Relaxed structures: MgZrGa2

In MgZrGa2, every Zr atom was replaced by Ti, Nb or Hf. Each began in the structure of MgZrGa2, and the atoms and the lattice relaxed within its symmetry.

MgZrGa2 (P4/mmm), relaxed in MS2 (GPAW):
{"group": "P4/mmm", "cell": {"a": 4.216, "c": 3.983}, "sites": [["Ga", "2e", 0, 0.5, 0.5], ["Mg", "1a", 0, 0, 0], ["Zr", "1c", 0.5, 0.5, 0]]}

MgTiGa2 (P4/mmm), relaxed in MS2 (GPAW):
{"group": "P4/mmm", "cell": {"a": 4.081, "c": 3.882}, "sites": [["Ga", "2e", 0, 0.5, 0.5], ["Mg", "1a", 0, 0, 0], ["Ti", "1c", 0.5, 0.5, 0]]}

MgHfGa2 (P4/mmm), relaxed in MS2 (GPAW):
{"group": "P4/mmm", "cell": {"a": 4.194, "c": 3.95}, "sites": [["Ga", "2e", 0, 0.5, 0.5], ["Hf", "1c", 0.5, 0.5, 0], ["Mg", "1a", 0, 0, 0]]}

MgTiGa2 (P4/mmm), held on the lattice of MgZrGa2, relaxed in r2SCAN (our DFT code):
{"group": "P4/mmm", "cell": {"a": 4.222, "c": 4.001}, "sites": [["Ga", "2e", 0, 0.5, 0.5], ["Mg", "1a", 0, 0, 0], ["Ti", "1c", 0.5, 0.5, 0]]}

MgTiGa2 (P4/mmm), held on the lattice of MgZrGa2, relaxed in PBEsol (our DFT code):
{"group": "P4/mmm", "cell": {"a": 4.197, "c": 3.972}, "sites": [["Ga", "2e", 0, 0.5, 0.5], ["Mg", "1a", 0, 0, 0], ["Ti", "1c", 0.5, 0.5, 0]]}

MgTiGa2 (P4/mmm), held on the lattice of MgZrGa2, relaxed in MS2 (GPAW):
{"group": "P4/mmm", "cell": {"a": 4.216, "c": 3.983}, "sites": [["Ga", "2e", 0, 0.5, 0.5], ["Mg", "1a", 0, 0, 0], ["Ti", "1c", 0.5, 0.5, 0]]}
